Crystal record: Eu2Zn5Pb (Cmcm)

The starting structure is that of Nd2Zn5Pb (Cmcm), with Nd replaced by Eu.

VASP relaxed the atoms and the lattice in PBE+U, with PBE PAW potentials (Zn, Eu, Pb_d), a 520 eV cutoff, Gaussian smearing of 0.1 eV, U = 6 eV on Eu f and 6×6×3 k-points along the computed cell's own vectors. The spins are collinear and spin–orbit coupling is left out, so no moment has an orbital part. An atom's moment is the part within a sphere round it, so the atoms' moments needn't add up to the cell's. In a test, a search of spin orders like the one below ended with antiparallel spins for three in four known antiferromagnets, and with parallel ones for seven in eight ferromagnets.

Computing times, on virtual CPUs of a shared server
Method | k-points | Work | Runs | Total CPU time
PBE+U (VASP) | 6×6×3 | 1 cell of 16 atoms, relaxed | 5 | 54 h
A total includes any relaxation, mostly from another method's geometry, and further runs for band edges, spin states, other properties or references, whose cells and meshes can differ.

The PBE+U formation energy is against the pure elements, each relaxed by the same method, and has no fitted corrections. In a test on known compounds, such values lay typically 0.05 eV per atom from measured enthalpies, and over 0.18 in one case of ten. It doesn't show whether the crystal is stable against other compounds.

Net spin moment of the 16-atom cell: PBE+U gives 29.31 μB
Formation energy: PBE+U gives −0.276 eV/atom
Volume: PBE+U gives 23.11 Å³ per atom

In PBE+U the state given has parallel spins, and no gap or one of under 0.1 eV. Its spins started with sizes of 7 μB on Eu. The crystal was first relaxed from a start with parallel spins, and two other patterns of signs were then tried at that geometry. The first state is the one given. The nearest other had antiparallel spins that don't cancel, with a net moment of 14.68 μB for this cell, and lay 5 meV per atom of Eu above it. So small a difference leaves the true order open. The relaxation kept the symmetry of the atoms and their starting spins. Any distortions of under 0.02 Å were then averaged out.

The crystal is orthorhombic (Cmcm). Its 16-atom cell in POSCAR format:
Eu2Zn5Pb
1.0
-4.654 0 0
-2.327 8.5024 0
0 0 -9.3452
Zn Eu Pb
10 4 2
Direct
0.8138 0.3724 0.1102
0.1862 0.6276 0.8898
0.8138 0.3724 0.3898
0.1862 0.6276 0.6102
0.6598 0.6803 0.0098
0.3402 0.3197 0.9902
0.6598 0.6803 0.4902
0.3402 0.3197 0.5098
0.3931 0.2138 0.25
0.6069 0.7862 0.75
0.2048 0.5904 0.25
0.7952 0.4096 0.75
0 0 0
0 0 0.5
0.558 0.8841 0.25
0.442 0.1159 0.75

Spin moments in μB, in the same order of atoms:
PBE+U: 0.03 0.03 0.03 0.03 0.01 0.01 0.01 0.01 0.00 0.00 6.74 6.74 6.76 6.76 0.01 0.01